HfCoGe2Si2 (R3m)

HfCoGe2Si2 was modelled from TiCoGe2Si2 (R3m; itself made from CoNiSi4 by substitution) by replacing Ti by Hf.

We optimised the atoms and lattice with plane-wave PBE in VASP, keeping the symmetry. For comparison we relaxed it with the machine-learned potential MACE-MPA-0.

Computing times, on virtual CPUs of a shared server
Method | k-points | One run
PBE (VASP) | 10×10×10 | not given
r2SCAN (GPAW) | 10×10×10 | 13 min on 8 CPUs
MACE-MPA-0 | n/a | under 1 s on 1 CPU
One run is the wall time to compute the 6-atom cell from scratch, at fixed geometry with those k-points, plus any analysis of its bands, orbitals and charges, which differs between methods.

The density of states is a broadened average over interpolated bands, and can be 20% or more from the value at the Fermi level itself. The properties listed below are for a state with no moment on Co.

The crystal is trigonal (R3m). Its primitive cell in extended XYZ format, in Å:
6
Lattice="-3.7487 0 0 1.8744 -3.2465 0 -1.8744 1.0822 8.0874" pbc="T T T"
Si 0 -2.164 5.786
Si -1.874 -1.082 7.018
Hf -1.874 -1.082 4.13
Co 0 -2.164 8.025
Ge -1.874 -1.082 0.949
Ge -3.749 0 2.398

At 0 K, MACE-MPA-0 finds no imaginary vibration in a supercell of 24 atoms.

Property | PBE | MACE-MPA-0
Formation energy (eV/atom) | −0.292 | −0.296
Volume per atom (Å³) | 16.40 | 16.25
Bulk modulus (GPa) | n/a | 119
Density of states at E_F (states/eV per atom) | 0.29 | n/a

It has no band gap in PBE, and the states at the Fermi level are mainly Co d and Hf d.